Relaxed structures: SnGeSeTe

In SnGeSeTe, every Ge atom was replaced by Cd or Pb. Each began in the structure of SnGeSeTe, and the atoms and the lattice relaxed within its symmetry.

SnCdSeTe (Cm), unstable to distortion according to a learned potential, relaxed in PBEsol (GPAW):
{"group": "Cm", "cell": {"a": 13.99, "b": 4.25, "c": 7.247, "beta": 100.53}, "sites": [["Cd", "2a", 0.252, 0.5, 0.2495], ["Cd", "2a", 0.4912, 0.5, 0.0231], ["Se", "2a", 0.1309, 0, 0.3661], ["Se", "2a", 0.3756, 0, 0.1211], ["Sn", "2a", 0.0091, 0.5, 0.4774], ["Sn", "2a", 0.2471, 0, 0.75], ["Te", "2a", 0.1176, 0.5, 0.8971], ["Te", "2a", 0.3764, 0.5, 0.6156]]}

SnPbSeTe (Cm), relaxed in PBEsol (GPAW):
{"group": "Cm", "cell": {"a": 14.542, "b": 4.373, "c": 7.548, "beta": 99.62}, "sites": [["Pb", "2a", 0.2479, 0.5, 0.2526], ["Pb", "2a", 0.4969, 0.5, 0.0256], ["Se", "2a", 0.1284, 0, 0.3836], ["Se", "2a", 0.3652, 0, 0.1143], ["Sn", "2a", 0.0059, 0.5, 0.4842], ["Sn", "2a", 0.2544, 0, 0.7556], ["Te", "2a", 0.1194, 0.5, 0.8603], ["Te", "2a", 0.3819, 0.5, 0.6237]]}

SnCdSeTe (Cm), held on the lattice of SnGeSeTe, relaxed in PBEsol (GPAW):
{"group": "Cm", "cell": {"a": 13.965, "b": 4.174, "c": 7.31, "beta": 100.65}, "sites": [["Cd", "2a", 0.0089, 0, 0.9768], ["Cd", "2a", 0.2478, 0, 0.7509], ["Se", "2a", 0.1252, 0.5, 0.8785], ["Se", "2a", 0.3678, 0.5, 0.6341], ["Sn", "2a", 0.2528, 0.5, 0.2492], ["Sn", "2a", 0.4906, 0, 0.5222], ["Te", "2a", 0.1234, 0, 0.3843], ["Te", "2a", 0.3833, 0, 0.1041]]}
